Relaxed structures: WMo3Se8

In WMo3Se8, every Se atom was replaced by S or Te. Each began in the structure of WMo3Se8, and the atoms and the lattice relaxed within its symmetry.

WMo3S8 (P-6m2), held on the lattice of WMo3Se8, relaxed in rev-vdW-DF2 (VASP):
{"group": "P-6m2", "cell": {"a": 3.303, "c": 26.078}, "sites": [["Mo", "1b", 0, 0, 0.5], ["Mo", "2i", "2/3", "1/3", 0.2506], ["S", "2g", 0, 0, 0.1919], ["S", "2g", 0, 0, 0.3093], ["S", "2i", "2/3", "1/3", 0.059], ["S", "2i", "2/3", "1/3", 0.4413], ["W", "1a", 0, 0, 0]]}
